Crystal record: Cs2KCrF7 (P4/mbm)

The starting structure is that of Cs3MnF7 (P4/mbm), with Mn replaced by Cr, and the Cs on one of its sites replaced by K.

Method
VASP relaxed the atoms and the lattice in PBE+U, with PBE PAW potentials (F, K_sv, Cr_pv, Cs_sv), a 520 eV cutoff, Gaussian smearing of 0.05 eV, U = 3.7 eV on Cr d and 3×3×4 k-points along the computed cell's own vectors. r2SCAN was run once at that geometry, with no U, from the same starting spins. Its potential for Cr has the 3p shell in the core. The spins are collinear and spin–orbit coupling is left out, so no moment has an orbital part. An atom's moment is the part within a sphere round it, so the atoms' moments needn't add up to the cell's. In a test, such moments on V to Ni lay typically 0.2 to 0.4 μB from measured ordered moments. In a test, a search of spin orders like the one below ended with antiparallel spins for three in four known antiferromagnets, and with parallel ones for seven in eight ferromagnets.

Computing times, on virtual CPUs of a shared Intel Xeon server
Method | k-points | Work | Runs | Total CPU time
PBE+U (VASP) | 3×3×4 | 1 cell of 22 atoms, relaxed | 4 | 1.8 h
r2SCAN (VASP) | 3×3×4 | 1 cell of 22 atoms, fixed geometry | 1 | 79 min
A total includes any relaxation, mostly from another method's geometry, and further runs for band edges, spin states, other properties or references, whose cells and meshes can differ.

A machine-learned potential finds that the relaxed structure, once disturbed, distorts and gains about 20 meV per atom or more. The PBE+U formation energy is against the pure elements, each relaxed by the same method but with no U on Cr. It includes the fitted corrections of Wang et al. (2021) that the Materials Project uses: −0.462 eV for each F and −1.999 eV for each Cr. In a test on known compounds, such values lay typically 0.05 eV per atom from measured enthalpies, and over 0.18 in one case of ten. It doesn't show whether the crystal is stable against other compounds.

Structure
The crystal is tetragonal (P4/mbm). Its 22-atom cell in POSCAR format:
Cs2KCrF7
1.0
8.4065 0 0
0 8.4065 0
0 0 6.3355
F K Cr Cs
14 2 2 4
Direct
0.3895 0.8895 0.7905
0.6105 0.1105 0.7905
0.1105 0.3895 0.7905
0.8895 0.6105 0.7905
0.3895 0.8895 0.2095
0.8895 0.6105 0.2095
0.1105 0.3895 0.2095
0.6105 0.1105 0.2095
0 0 0.5
0.5 0.5 0.5
0.8442 0.3442 0
0.3442 0.1558 0
0.6558 0.8442 0
0.1558 0.6558 0
0.5 0.5 0
0 0 0
0 0.5 0
0.5 0 0
0.1914 0.6914 0.5
0.6914 0.8086 0.5
0.3086 0.1914 0.5
0.8086 0.3086 0.5

Spin moments in μB, in the same order of atoms:
PBE+U: 0.00 0.00 0.00 0.00 0.00 0.00 0.00 0.00 0.00 0.00 −0.02 −0.02 −0.02 −0.02 0.00 0.00 2.00 2.00 0.00 0.00 0.00 0.00
r2SCAN: 0.01 0.01 0.01 0.01 0.01 0.01 0.01 0.01 0.00 0.00 −0.01 −0.01 −0.01 −0.01 0.00 0.00 1.95 1.95 0.00 0.00 0.00 0.00

Results
Net spin moment of the 22-atom cell: PBE+U gives 4.00 μB, r2SCAN gives 4.01 μB
Formation energy: PBE+U gives −2.941 eV/atom
Volume: PBE+U gives 20.35 Å³ per atom

In PBE+U the state given has parallel spins, and a gap at the computed k-points. Its spins started with sizes of 4 μB on Cr. The crystal was first relaxed from a start with parallel spins, and one other pattern of signs was then tried at that geometry. The first state is the one given. The other had antiparallel spins that cancel, and lay within 1 meV per atom of Cr of it, above or below. So small a difference leaves the true order open. The relaxation kept the symmetry of the atoms and their starting spins. Any distortions of under 0.02 Å were then averaged out.